Relaxed structures: Zr2TiZn3

In Zr2TiZn3, every Zn atom was replaced by Mg, Cu, Ga or Ag. Each began in the structure of Zr2TiZn3, and the atoms and the lattice relaxed within its symmetry.

Zr2TiZn3 (P4/mmm), relaxed in PBEsol:
{"group": "P4/mmm", "cell": {"a": 3.213, "c": 9.786}, "sites": [["Ti", "1a", 0, 0, 0], ["Zn", "1d", 0.5, 0.5, 0.5], ["Zn", "2h", 0.5, 0.5, 0.1467], ["Zr", "2g", 0, 0, 0.3261]]}

Zr2TiZn3 (P4/mmm), relaxed in HSE12s:
{"group": "P4/mmm", "cell": {"a": 3.268, "c": 9.853}, "sites": [["Ti", "1a", 0, 0, 0], ["Zn", "1d", 0.5, 0.5, 0.5], ["Zn", "2h", 0.5, 0.5, 0.1485], ["Zr", "2g", 0, 0, 0.3263]]}

Zr2TiZn3 (P4/mmm), relaxed in HSE06:
{"group": "P4/mmm", "cell": {"a": 3.258, "c": 9.848}, "sites": [["Ti", "1a", 0, 0, 0], ["Zn", "1d", 0.5, 0.5, 0.5], ["Zn", "2h", 0.5, 0.5, 0.1481], ["Zr", "2g", 0, 0, 0.3264]]}

Zr2TiMg3 (P4/mmm), relaxed in PBEsol:
{"group": "P4/mmm", "cell": {"a": 3.414, "c": 10.435}, "sites": [["Mg", "1d", 0.5, 0.5, 0.5], ["Mg", "2h", 0.5, 0.5, 0.1533], ["Ti", "1a", 0, 0, 0], ["Zr", "2g", 0, 0, 0.3283]]}

Zr2TiMg3 (P4/mmm), relaxed in HSE12s:
{"group": "P4/mmm", "cell": {"a": 3.458, "c": 10.407}, "sites": [["Mg", "1d", 0.5, 0.5, 0.5], ["Mg", "2h", 0.5, 0.5, 0.1533], ["Ti", "1a", 0, 0, 0], ["Zr", "2g", 0, 0, 0.3274]]}

Zr2TiMg3 (P4/mmm), relaxed in HSE06:
{"group": "P4/mmm", "cell": {"a": 3.449, "c": 10.433}, "sites": [["Mg", "1d", 0.5, 0.5, 0.5], ["Mg", "2h", 0.5, 0.5, 0.1533], ["Ti", "1a", 0, 0, 0], ["Zr", "2g", 0, 0, 0.328]]}

Zr2TiCu3 (P4/mmm), spin-polarized, relaxed in PBEsol:
{"group": "P4/mmm", "cell": {"a": 3.096, "c": 9.884}, "sites": [["Cu", "1d", 0.5, 0.5, 0.5], ["Cu", "2h", 0.5, 0.5, 0.1364], ["Ti", "1a", 0, 0, 0], ["Zr", "2g", 0, 0, 0.3234]]}

Zr2TiCu3 (P4/mmm), spin-polarized, relaxed in HSE12s:
{"group": "P4/mmm", "cell": {"a": 3.226, "c": 9.676}, "sites": [["Cu", "1d", 0.5, 0.5, 0.5], ["Cu", "2h", 0.5, 0.5, 0.1535], ["Ti", "1a", 0, 0, 0], ["Zr", "2g", 0, 0, 0.3253]]}

Zr2TiCu3 (P4/mmm), spin-polarized, relaxed in HSE06:
{"group": "P4/mmm", "cell": {"a": 3.216, "c": 9.641}, "sites": [["Cu", "1d", 0.5, 0.5, 0.5], ["Cu", "2h", 0.5, 0.5, 0.1504], ["Ti", "1a", 0, 0, 0], ["Zr", "2g", 0, 0, 0.3249]]}

Zr2TiGa3 (P4/mmm), unstable to distortion according to a learned potential, relaxed in PBEsol:
{"group": "P4/mmm", "cell": {"a": 3.469, "c": 8.647}, "sites": [["Ga", "1d", 0.5, 0.5, 0.5], ["Ga", "2h", 0.5, 0.5, 0.1518], ["Ti", "1a", 0, 0, 0], ["Zr", "2g", 0, 0, 0.3269]]}

Zr2TiGa3 (P4/mmm), unstable to distortion according to a learned potential, relaxed in HSE12s:
{"group": "P4/mmm", "cell": {"a": 3.52, "c": 8.673}, "sites": [["Ga", "1d", 0.5, 0.5, 0.5], ["Ga", "2h", 0.5, 0.5, 0.1527], ["Ti", "1a", 0, 0, 0], ["Zr", "2g", 0, 0, 0.3279]]}

Zr2TiGa3 (P4/mmm), unstable to distortion according to a learned potential, relaxed in HSE06:
{"group": "P4/mmm", "cell": {"a": 3.526, "c": 8.609}, "sites": [["Ga", "1d", 0.5, 0.5, 0.5], ["Ga", "2h", 0.5, 0.5, 0.1531], ["Ti", "1a", 0, 0, 0], ["Zr", "2g", 0, 0, 0.3291]]}

Zr2TiAg3 (P4/mmm), spin-polarized, relaxed in PBEsol:
{"group": "P4/mmm", "cell": {"a": 2.919, "c": 12.728}, "sites": [["Ag", "1d", 0.5, 0.5, 0.5], ["Ag", "2h", 0.5, 0.5, 0.1548], ["Ti", "1a", 0, 0, 0], ["Zr", "2g", 0, 0, 0.328]]}

Zr2TiAg3 (P4/mmm), held on the lattice of Zr2TiZn3, spin-polarized, relaxed in r2SCAN:
{"group": "P4/mmm", "cell": {"a": 3.246, "c": 9.845}, "sites": [["Ag", "1d", 0.5, 0.5, 0.5], ["Ag", "2h", 0.5, 0.5, 0.149], ["Ti", "1a", 0, 0, 0], ["Zr", "2g", 0, 0, 0.3256]]}

Zr2TiAg3 (P4/mmm), held on the lattice of Zr2TiZn3, spin-polarized, relaxed in PBEsol:
{"group": "P4/mmm", "cell": {"a": 3.213, "c": 9.786}, "sites": [["Ag", "1d", 0.5, 0.5, 0.5], ["Ag", "2h", 0.5, 0.5, 0.1468], ["Ti", "1a", 0, 0, 0], ["Zr", "2g", 0, 0, 0.3252]]}

Zr2TiAg3 (P4/mmm), held on the lattice of Zr2TiZn3, spin-polarized, relaxed in HSE12s:
{"group": "P4/mmm", "cell": {"a": 3.268, "c": 9.853}, "sites": [["Ag", "1d", 0.5, 0.5, 0.5], ["Ag", "2h", 0.5, 0.5, 0.1533], ["Ti", "1a", 0, 0, 0], ["Zr", "2g", 0, 0, 0.326]]}

Zr2TiAg3 (P4/mmm), held on the lattice of Zr2TiZn3, spin-polarized, relaxed in HSE06:
{"group": "P4/mmm", "cell": {"a": 3.258, "c": 9.849}, "sites": [["Ag", "1d", 0.5, 0.5, 0.5], ["Ag", "2h", 0.5, 0.5, 0.1519], ["Ti", "1a", 0, 0, 0], ["Zr", "2g", 0, 0, 0.3256]]}
